Monoclinic EuCa9Mg5As10 from first principles

The starting structure is that of Ca2CdAs2 (Cm), with the Ca on one of its sites replaced by Eu, and Cd replaced by Mg.

VASP relaxed the atoms and the lattice in PBE+U, with PBE PAW potentials (Mg, Ca_pv, As, Eu), a 520 eV cutoff, Gaussian smearing of 0.1 eV, U = 6 eV on Eu f and 6×6×2 k-points along the computed cell's own vectors. The spins are collinear and spin–orbit coupling is left out, so no moment has an orbital part. An atom's moment is the part within a sphere round it, so the atoms' moments needn't add up to the cell's.

Computing times, on virtual CPUs of a shared Intel Xeon server
Method | k-points | Work | Runs | Total CPU time
PBE+U (VASP) | 6×6×2 | 1 cell of 25 atoms, relaxed | 2 | 5 h
A total includes any relaxation, mostly from another method's geometry, and further runs for band edges, spin states, other properties or references, whose cells and meshes can differ.

The PBE+U formation energy is against the pure elements, each relaxed by the same method, and has no fitted corrections. In a test on known compounds, such values lay typically 0.05 eV per atom from measured enthalpies, and over 0.18 in one case of ten. It doesn't show whether the crystal is stable against other compounds.

The crystal is monoclinic (Cm). Its 25-atom cell in POSCAR format:
EuCa9Mg5As10
1.0
0 -4.3337 0
-10.8731 2.1668 -0.0117
4.9518 0 -13.46
Mg Ca As Eu
5 9 10 1
Direct
0.9994 0.9989 0.0007
0.763 0.526 0.9693
0.7172 0.4344 0.6204
0.5663 0.1327 0.2638
0.4776 0.9551 0.5615
0.9818 0.9636 0.381
0.8086 0.6172 0.2324
0.4347 0.8695 0.7862
0.4057 0.8114 0.0701
0.278 0.5561 0.8128
0.1706 0.3412 0.4175
0.15 0.3 0.1452
0.1114 0.2228 0.8731
0.1081 0.2161 0.6343
0.9994 0.9987 0.1894
0.9827 0.9654 0.6724
0.8739 0.7478 0.902
0.694 0.388 0.2962
0.6754 0.3507 0.7809
0.5863 0.1726 0.4803
0.5641 0.1282 0.9773
0.3856 0.7712 0.3781
0.2817 0.5635 0.6101
0.2656 0.5312 0.0699
0.8381 0.6761 0.5006

Spin moments in μB, in the same order of atoms:
PBE+U: 0.00 0.00 0.00 0.00 0.00 0.00 0.00 0.00 0.00 0.00 0.00 0.00 0.00 0.00 0.00 −0.01 0.00 −0.01 0.00 0.00 0.00 −0.02 −0.01 0.00 6.74

Property | Method and value
Net spin moment of the 25-atom cell | PBE+U gives 7.00 μB
Formation energy | PBE+U gives −1.071 eV/atom
Volume | PBE+U gives 25.38 Å³ per atom

In PBE+U the state given has parallel spins, and a gap at the computed k-points. Its spins started with sizes of 7 μB on Eu. The crystal was relaxed from a start with parallel spins. No other order was tried, so the true one is left open. The relaxation kept the symmetry of the atoms and their starting spins. Any distortions of under 0.02 Å were then averaged out.